Sn2CN4 (Aea2)

This crystal was derived from Si2CN4 (Aea2) by replacing Si by Sn.

GPAW relaxed the cell in PBEsol, with GPAW's PBE PAW data sets, plane waves to 850 eV, Gaussian smearing of 0.02 eV. That geometry also served for the hybrid PBE0@PBE (GPAW), GLLB-SC (GPAW) and RPBE (Quantum ESPRESSO).

Computing times, on virtual CPUs of a shared server
Method | k-points | One run
PBEsol (GPAW) | 4×5×5 | 3.6 min on 8 CPUs
RPBE (Quantum ESPRESSO) | 4×5×5 | not given
GLLB-SC (GPAW) | 4×5×5 | 11 min on 2 CPUs
PBE0@PBE (GPAW) | 3×3×3 | 5.4 min on 6 CPUs
One run is the wall time to compute the 14-atom cell from scratch, at fixed geometry with those k-points, plus any analysis of its bands, orbitals and charges, which differs between methods.

The formation energy's elemental references include diamond-cubic C.

data_Sn2CN4
_symmetry_space_group_name_H-M 'Aea2'
_symmetry_Int_Tables_number 41
_cell_length_a 6.216
_cell_length_b 15.106
_cell_length_c 5.612
_cell_angle_alpha 90
_cell_angle_beta 90
_cell_angle_gamma 90
loop_
_atom_site_label
_atom_site_fract_x
_atom_site_fract_y
_atom_site_fract_z
C1 0 0 0.0124
N1 0.4641 0.4206 0.0252
N2 0.3819 0.213 0.0594
Sn1 0.415 0.1954 0.4152

Sn has 4 N at 2.00 to 2.04 Å.

In PBEsol it is unstable against its elements.

Property | Method and value
Band gap (eV) | PBEsol gives 1.77, PBE0@PBE gives 3.59, GLLB-SC gives 3.41, RPBE gives 1.92
Formation energy (eV/atom) | PBEsol gives 0.261
Volume per atom (Å³) | PBEsol gives 18.82
Harmonic-mean electron mass (m_e) | PBEsol gives 0.604, GLLB-SC gives 0.579, RPBE gives 0.603
Harmonic-mean hole mass (m_e) | GLLB-SC gives 1.09

In PBEsol the gap is indirect; the valence edge is mainly N p; the conduction edge is mainly Sn s, N s and N p. Local-orbital PBE in the program CP2K disagrees on the harmonic-mean hole mass, giving 2.79 m_e. The machine-learned potential MACE-MPA-0 has no result, as it relaxes the crystal to another structure.